Relaxed structures: GaAl2

Hydrostatic pressure was applied to GaAl2. The atoms and the lattice relaxed at each pressure.

GaAl2 (C2/c), at 4 GPa, relaxed in PBEsol (GPAW):
{"group": "C2/c", "cell": {"a": 4.949, "b": 8.441, "c": 4.872, "beta": 110.34}, "sites": [["Al", "4e", 0, 0.2497, 0.75], ["Al", "4e", 0, 0.4188, 0.25], ["Ga", "4e", 0, 0.0873, 0.25]]}

GaAl2 (C2/c), at 8 GPa, relaxed in PBEsol (GPAW):
{"group": "C2/c", "cell": {"a": 4.878, "b": 8.336, "c": 4.813, "beta": 110.39}, "sites": [["Al", "4e", 0, 0.2496, 0.75], ["Al", "4e", 0, 0.4188, 0.25], ["Ga", "4e", 0, 0.0872, 0.25]]}

GaAl2 (C2/c), at 12 GPa, relaxed in PBEsol (GPAW):
{"group": "C2/c", "cell": {"a": 4.819, "b": 8.247, "c": 4.76, "beta": 110.34}, "sites": [["Al", "4e", 0, 0.2497, 0.75], ["Al", "4e", 0, 0.4187, 0.25], ["Ga", "4e", 0, 0.0871, 0.25]]}

GaAl2 (C2/c), at 16 GPa, relaxed in PBEsol (GPAW):
{"group": "C2/c", "cell": {"a": 4.767, "b": 8.176, "c": 4.713, "beta": 110.3}, "sites": [["Al", "4e", 0, 0.2497, 0.75], ["Al", "4e", 0, 0.4187, 0.25], ["Ga", "4e", 0, 0.087, 0.25]]}
